Relaxed structures: GaAs

Films of GaAs with (110) faces were cut to different thicknesses. Each has the bulk's composition, and bare surfaces. The in-plane lattice was held at the bulk's, and all atoms relaxed.

The (110) surface of GaAs (F-43m), 4.0 Å film, relaxed in PBEsol (GPAW):
4
Lattice="5.69 0 0 0 4.0235 0 0 0 15.0016" pbc="T T F"
As 4.049 0 6.239
Ga 3.064 2.012 7.229
Ga 0.219 0 7.773
As 1.204 2.012 8.762

The (110) surface of GaAs (F-43m), 10.0 Å film, relaxed in PBEsol (GPAW):
10
Lattice="5.69 0 0 0 4.0235 0 0 0 21.0063" pbc="T T F"
As 4.344 0 6.243
Ga 3.154 2.012 6.944
Ga 5.541 0 8.419
As 1.285 2.012 8.498
As 4.18 0 10.503
Ga 2.735 2.012 10.503
As 1.285 2.012 12.508
Ga 5.541 0 12.588
Ga 3.154 2.012 14.063
As 4.344 0 14.764

The (110) surface of GaAs (F-43m), 16.0 Å film, relaxed in PBEsol (GPAW):
16
Lattice="5.69 0 0 0 4.0235 0 0 0 27.0111" pbc="T T F"
As 4.375 0 6.217
Ga 3.192 2.012 6.936
Ga 5.589 0 8.38
As 1.33 2.012 8.504
As 4.211 0 10.453
Ga 2.778 2.012 10.519
Ga 5.621 0 12.473
As 1.353 2.012 12.523
As 4.198 0 14.488
Ga 2.776 2.012 14.538
Ga 5.623 0 16.492
As 1.366 2.012 16.558
As 4.175 0 18.507
Ga 2.744 2.012 18.631
Ga 0.347 0 20.076
As 1.53 2.012 20.794

The (110) surface of GaAs (F-43m), 22.0 Å film, relaxed in PBEsol (GPAW):
22
Lattice="5.69 0 0 0 4.0235 0 0 0 33.0159" pbc="T T F"
As 4.395 0 6.203
Ga 3.21 2.012 6.918
Ga 5.607 0 8.368
As 1.348 2.012 8.484
As 4.23 0 10.442
Ga 2.797 2.012 10.497
Ga 5.636 0 12.468
As 1.369 2.012 12.497
As 4.221 0 14.491
Ga 2.799 2.012 14.502
Ga 5.64 0 16.508
As 1.372 2.012 16.508
As 4.221 0 18.525
Ga 2.799 2.012 18.514
Ga 5.636 0 20.548
As 1.369 2.012 20.519
Ga 2.797 2.012 22.519
As 4.23 0 22.574
As 1.348 2.012 24.531
Ga 5.607 0 24.647
Ga 3.21 2.012 26.098
As 4.395 0 26.813
